Computed properties of Sn3PtS6Se2 (Cm)

The starting structure is that of SnS2 (P-3m1), with 1/4 of the Sn replaced by Pt and 1/4 of the S replaced by Se in one ordered arrangement.

r2SCAN+D3(BJ): meta-GGA DFT (VASP), gave the structure
G0W0@PBE: many-body GW (VASP), at the r2SCAN+D3(BJ) geometry
PBE+D3(BJ): plane-wave DFT (VASP), relaxed for itself

Computing times, on virtual CPUs of a shared server
Method | k-points | One run
r2SCAN+D3(BJ) (VASP) | 7×4×2 | not given
r2SCAN+D3(BJ) (GPAW) | 7×4×2 | 17 min on 8 CPUs
PBE+D3(BJ) (VASP) | 7×4×2 | not given
GLLB-SC (GPAW) | 7×4×2 | 4.1 min on 6 CPUs
HSE06@PBE (GPAW) | 4×2×1 | 6.3 min on 2 CPUs
G0W0@PBE (VASP) | 3×2×1 | not given
One run is the wall time to compute the 12-atom cell from scratch, at fixed geometry with those k-points, plus any analysis of its bands, orbitals and charges, which differs between methods.

The G0W0@PBE gap is rough, as its k-mesh is coarse. Spin-orbit coupling is left out of the properties listed below, though the crystal holds Pt. The formation energy's elemental references include the S8 molecule.

data_Sn3PtS6Se2
_symmetry_space_group_name_H-M 'Cm'
_symmetry_Int_Tables_number 8
_cell_length_a 24.165
_cell_length_b 3.67
_cell_length_c 6.345
_cell_angle_alpha 90
_cell_angle_beta 104.71
_cell_angle_gamma 90
loop_
_atom_site_label
_atom_site_fract_x
_atom_site_fract_y
_atom_site_fract_z
S1 0.5634 0 0.2262
S2 0.0629 0 0.721
S3 0.1971 0 0.5547
S4 0.3049 0 0.9525
S5 0.4385 0 0.7711
S6 0.8112 0 0.5009
Se1 0.6867 0 0.0074
Se2 0.9308 0 0.2608
Sn1 0.0009 0 0.9946
Sn2 0.5 0 0.4982
Sn3 0.2526 0 0.2599
Pt1 0.751 0 0.7527

Method | Band gap (eV) | Formation energy (eV/atom) | Volume per atom (Å³) | Harmonic-mean electron mass (m_e)
r2SCAN+D3(BJ) | 0.90 | −0.526 | 22.68 | n/a
G0W0@PBE | 1.27 | n/a | n/a | n/a
PBE+D3(BJ) | 0.61 | −0.471 | 22.04 | 0.585

In r2SCAN+D3(BJ) the gap is nearly direct; the valence edge is mainly Se p and S p; the conduction edge is mainly Sn s and S p.

At 0 K, the machine-learned potential PET-MAD-S 1.6+D3(BJ) finds no imaginary vibration in a supercell of 48 atoms.